Relaxed structures: NiGe

Shear strain was applied to NiGe between [100] and [001]. The strain is the decrease of the right angle between them, in hundredths of a radian. Only the atoms relaxed in the strained cells.

NiGe (Pnma), +1.2% shear strain between [100] and [001], relaxed in r2SCAN (VASP):
{"group": "P2_1/m", "cell": {"a": 5.294, "b": 3.457, "c": 5.807, "beta": 90.69}, "sites": [["Ge", "2e", 0.1912, 0.75, 0.5866], ["Ge", "2e", 0.3094, 0.25, 0.0863], ["Ni", "2e", 0.0057, 0.75, 0.1935], ["Ni", "2e", 0.4952, 0.25, 0.6924]]}

NiGe (Pnma), +1.2% shear strain between [100] and [001], relaxed in PBEsol (VASP):
{"group": "P2_1/m", "cell": {"a": 5.31, "b": 3.451, "c": 5.729, "beta": 90.69}, "sites": [["Ge", "2e", 0.1891, 0.75, 0.5894], ["Ge", "2e", 0.3115, 0.25, 0.089], ["Ni", "2e", 0.0078, 0.75, 0.1897], ["Ni", "2e", 0.4933, 0.25, 0.6885]]}

NiGe (Pnma), +2.4% shear strain between [100] and [001], relaxed in r2SCAN (VASP):
{"group": "P2_1/m", "cell": {"a": 5.294, "b": 3.457, "c": 5.807, "beta": 91.38}, "sites": [["Ge", "2e", 0.1913, 0.75, 0.5867], ["Ge", "2e", 0.3098, 0.25, 0.0864], ["Ni", "2e", 0.0062, 0.75, 0.194], ["Ni", "2e", 0.4956, 0.25, 0.6916]]}

NiGe (Pnma), +2.4% shear strain between [100] and [001], relaxed in PBEsol (VASP):
{"group": "P2_1/m", "cell": {"a": 5.31, "b": 3.451, "c": 5.729, "beta": 91.38}, "sites": [["Ge", "2e", 0.1893, 0.75, 0.5897], ["Ge", "2e", 0.3119, 0.25, 0.0889], ["Ni", "2e", 0.0083, 0.75, 0.1903], ["Ni", "2e", 0.4938, 0.25, 0.6878]]}

NiGe (Pnma), +3.6% shear strain between [100] and [001], relaxed in r2SCAN (VASP):
{"group": "P2_1/m", "cell": {"a": 5.295, "b": 3.457, "c": 5.808, "beta": 92.06}, "sites": [["Ge", "2e", 0.1915, 0.75, 0.5871], ["Ge", "2e", 0.3102, 0.25, 0.0865], ["Ni", "2e", 0.0067, 0.75, 0.1945], ["Ni", "2e", 0.4961, 0.25, 0.6909]]}

NiGe (Pnma), +3.6% shear strain between [100] and [001], relaxed in PBEsol (VASP):
{"group": "P2_1/m", "cell": {"a": 5.31, "b": 3.451, "c": 5.729, "beta": 92.06}, "sites": [["Ge", "2e", 0.1895, 0.75, 0.5901], ["Ge", "2e", 0.3123, 0.25, 0.0888], ["Ni", "2e", 0.009, 0.75, 0.1907], ["Ni", "2e", 0.4944, 0.25, 0.687]]}
